Relaxed structures: Ag3P11

In Ag3P11, every P atom was replaced by As or Sb. Each began in the structure of Ag3P11, and the atoms and the lattice relaxed within its symmetry.

Ag3P11 (Cm), relaxed in r2SCAN+rVV10 (our DFT code):
{"group": "Cm", "cell": {"a": 13.009, "b": 7.545, "c": 6.592, "beta": 119.01}, "sites": [["Ag", "2a", 0.089, 0.5, 0.8018], ["Ag", "2a", 0.2922, 0, 0.0289], ["Ag", "2a", 0.4984, 0.5, 0.0017], ["P", "2a", 0.0832, 0, 0.7295], ["P", "2a", 0.3098, 0.5, 0.0425], ["P", "2a", 0.4909, 0, 0.0495], ["P", "4b", 0.0207, 0.2449, 0.5311], ["P", "4b", 0.08, 0.2703, 0.2653], ["P", "4b", 0.263, 0.3495, 0.5052], ["P", "4b", 0.3325, 0.2764, 0.2716]]}

Ag3P11 (Cm), relaxed in TM (VASP):
{"group": "Cm", "cell": {"a": 12.911, "b": 7.509, "c": 6.551, "beta": 118.59}, "sites": [["Ag", "2a", 0.0935, 0.5, 0.807], ["Ag", "2a", 0.2914, 0, 0.0288], ["Ag", "2a", 0.4963, 0.5, 0.9934], ["P", "2a", 0.083, 0, 0.7249], ["P", "2a", 0.3121, 0.5, 0.0448], ["P", "2a", 0.4906, 0, 0.0486], ["P", "4b", 0.0199, 0.2465, 0.5296], ["P", "4b", 0.08, 0.2699, 0.2638], ["P", "4b", 0.2627, 0.3499, 0.51], ["P", "4b", 0.332, 0.2762, 0.2731]]}

Ag3P11 (Cm), relaxed in HSEsol (our DFT code):
{"group": "Cm", "cell": {"a": 12.907, "b": 7.529, "c": 6.56, "beta": 118.91}, "sites": [["Ag", "2a", 0.0027, 0, 0.009], ["Ag", "2a", 0.0881, 0.5, 0.8007], ["Ag", "2a", 0.2913, 0, 0.0342], ["P", "2a", 0.0825, 0, 0.7279], ["P", "2a", 0.3104, 0.5, 0.0404], ["P", "2a", 0.4902, 0, 0.0505], ["P", "4b", 0.0204, 0.2446, 0.5302], ["P", "4b", 0.0797, 0.2714, 0.2655], ["P", "4b", 0.2627, 0.3511, 0.5032], ["P", "4b", 0.3326, 0.278, 0.27]]}

Ag3P11 (Cm), relaxed in AM05 (SIESTA):
{"group": "Cm", "cell": {"a": 12.999, "b": 7.59, "c": 6.565, "beta": 118.9}, "sites": [["Ag", "2a", 0.0903, 0.5, 0.8017], ["Ag", "2a", 0.2929, 0, 0.0349], ["Ag", "2a", 0.4971, 0.5, 0.9997], ["P", "2a", 0.0841, 0, 0.7332], ["P", "2a", 0.3103, 0.5, 0.0387], ["P", "2a", 0.4894, 0, 0.0454], ["P", "4b", 0.0212, 0.2456, 0.5323], ["P", "4b", 0.0794, 0.2694, 0.2614], ["P", "4b", 0.2632, 0.3502, 0.5095], ["P", "4b", 0.3321, 0.2763, 0.2702]]}

Ag3As11 (Cm), relaxed in PBEsol (our DFT code):
{"group": "Cm", "cell": {"a": 13.895, "b": 8.064, "c": 6.908, "beta": 119.24}, "sites": [["Ag", "2a", 0.019, 0, 0.0162], ["Ag", "2a", 0.2041, 0.5, 0.4167], ["Ag", "2a", 0.4056, 0, 0.629], ["As", "2a", 0.0147, 0.5, 0.0588], ["As", "2a", 0.1924, 0, 0.4109], ["As", "2a", 0.4143, 0.5, 0.5892], ["As", "4b", 0.1708, 0.2372, 0.6048], ["As", "4b", 0.2304, 0.1537, 0.9887], ["As", "4b", 0.4206, 0.242, 0.0971], ["As", "4b", 0.4751, 0.2446, 0.4932]]}

Ag3As11 (Cm), relaxed in r2SCAN (our DFT code):
{"group": "Cm", "cell": {"a": 14.141, "b": 8.105, "c": 7.033, "beta": 119.81}, "sites": [["Ag", "2a", 0.0176, 0, 0.0208], ["Ag", "2a", 0.2056, 0.5, 0.0017], ["Ag", "2a", 0.4044, 0, 0.1774], ["As", "2a", 0.0117, 0.5, 0.9622], ["As", "2a", 0.191, 0, 0.9662], ["As", "2a", 0.4158, 0.5, 0.2464], ["As", "4b", 0.1698, 0.2355, 0.7348], ["As", "4b", 0.2325, 0.1531, 0.4811], ["As", "4b", 0.4203, 0.2399, 0.7385], ["As", "4b", 0.4764, 0.2454, 0.4581]]}

Ag3As11 (Cm), relaxed in HSEsol (our DFT code):
{"group": "Cm", "cell": {"a": 13.954, "b": 8.056, "c": 6.94, "beta": 119.82}, "sites": [["Ag", "2a", 0.0117, 0, 0.0097], ["Ag", "2a", 0.2058, 0.5, 0.99], ["Ag", "2a", 0.4062, 0, 0.1829], ["As", "2a", 0.0135, 0.5, 0.9649], ["As", "2a", 0.1909, 0, 0.9708], ["As", "2a", 0.4161, 0.5, 0.248], ["As", "4b", 0.1702, 0.2335, 0.7368], ["As", "4b", 0.2324, 0.1524, 0.4807], ["As", "4b", 0.4207, 0.2382, 0.7399], ["As", "4b", 0.4767, 0.2464, 0.4592]]}

Ag3Sb11 (Cm), relaxed in PBEsol (our DFT code):
{"group": "Cm", "cell": {"a": 14.891, "b": 8.958, "c": 7.606, "beta": 117.53}, "sites": [["Ag", "2a", 0.0187, 0, 0.0253], ["Ag", "2a", 0.2035, 0.5, 0.4076], ["Ag", "2a", 0.4082, 0, 0.6423], ["Sb", "2a", 0.0261, 0.5, 0.0523], ["Sb", "2a", 0.1981, 0, 0.3916], ["Sb", "2a", 0.4118, 0.5, 0.6152], ["Sb", "4b", 0.1777, 0.2498, 0.5983], ["Sb", "4b", 0.2184, 0.1595, 0.9868], ["Sb", "4b", 0.4214, 0.2512, 0.0937], ["Sb", "4b", 0.4713, 0.2341, 0.4982]]}

Ag3Sb11 (Cm), relaxed in r2SCAN (our DFT code):
{"group": "Cm", "cell": {"a": 15.304, "b": 9.035, "c": 7.749, "beta": 118.16}, "sites": [["Ag", "2a", 0.0167, 0, 0.0231], ["Ag", "2a", 0.2039, 0.5, 0.4082], ["Ag", "2a", 0.4049, 0, 0.6395], ["Sb", "2a", 0.0236, 0.5, 0.053], ["Sb", "2a", 0.1954, 0, 0.3965], ["Sb", "2a", 0.4115, 0.5, 0.6097], ["Sb", "4b", 0.174, 0.2476, 0.597], ["Sb", "4b", 0.225, 0.1587, 0.9837], ["Sb", "4b", 0.4232, 0.2488, 0.099], ["Sb", "4b", 0.4718, 0.2353, 0.4995]]}

Ag3Sb11 (Cm), relaxed in r2SCAN+rVV10 (our DFT code):
{"group": "Cm", "cell": {"a": 15.126, "b": 8.928, "c": 7.685, "beta": 117.84}, "sites": [["Ag", "2a", 0.0189, 0, 0.0235], ["Ag", "2a", 0.2046, 0.5, 0.3998], ["Ag", "2a", 0.4041, 0, 0.6405], ["Sb", "2a", 0.0241, 0.5, 0.0501], ["Sb", "2a", 0.1956, 0, 0.3977], ["Sb", "2a", 0.4122, 0.5, 0.6108], ["Sb", "4b", 0.1757, 0.251, 0.6001], ["Sb", "4b", 0.2225, 0.1608, 0.9869], ["Sb", "4b", 0.4223, 0.2508, 0.0974], ["Sb", "4b", 0.4718, 0.2334, 0.4986]]}

Ag3Sb11 (Cm), relaxed in TM (VASP):
{"group": "Cm", "cell": {"a": 14.848, "b": 8.816, "c": 7.63, "beta": 117.46}, "sites": [["Ag", "2a", 0.0213, 0, 0.0205], ["Ag", "2a", 0.2072, 0.5, 0.3888], ["Ag", "2a", 0.4006, 0, 0.6477], ["Sb", "2a", 0.0247, 0.5, 0.0503], ["Sb", "2a", 0.194, 0, 0.3934], ["Sb", "2a", 0.4152, 0.5, 0.6121], ["Sb", "4b", 0.1806, 0.2554, 0.6037], ["Sb", "4b", 0.2165, 0.1624, 0.9881], ["Sb", "4b", 0.4206, 0.2534, 0.0967], ["Sb", "4b", 0.4728, 0.2274, 0.4993]]}

Ag3Sb11 (Cm), relaxed in HSEsol (our DFT code):
{"group": "Cm", "cell": {"a": 15.085, "b": 8.946, "c": 7.636, "beta": 118.24}, "sites": [["Ag", "2a", 0.0124, 0, 0.0238], ["Ag", "2a", 0.2045, 0.5, 0.4137], ["Ag", "2a", 0.4062, 0, 0.6373], ["Sb", "2a", 0.0244, 0.5, 0.0535], ["Sb", "2a", 0.1949, 0, 0.3921], ["Sb", "2a", 0.4126, 0.5, 0.6102], ["Sb", "4b", 0.1746, 0.246, 0.5962], ["Sb", "4b", 0.2244, 0.1584, 0.984], ["Sb", "4b", 0.4231, 0.2473, 0.0987], ["Sb", "4b", 0.4724, 0.2362, 0.4999]]}

Ag3Sb11 (Cm), relaxed in AM05 (SIESTA):
{"group": "Cm", "cell": {"a": 15.069, "b": 9.053, "c": 7.699, "beta": 117.3}, "sites": [["Ag", "2a", 0.0223, 0, 0.0251], ["Ag", "2a", 0.2033, 0.5, 0.4043], ["Ag", "2a", 0.4067, 0, 0.6447], ["Sb", "2a", 0.0249, 0.5, 0.0528], ["Sb", "2a", 0.1979, 0, 0.3947], ["Sb", "2a", 0.4114, 0.5, 0.6159], ["Sb", "4b", 0.1758, 0.249, 0.5964], ["Sb", "4b", 0.2201, 0.1588, 0.9842], ["Sb", "4b", 0.4224, 0.2511, 0.0961], ["Sb", "4b", 0.4704, 0.2349, 0.4986]]}
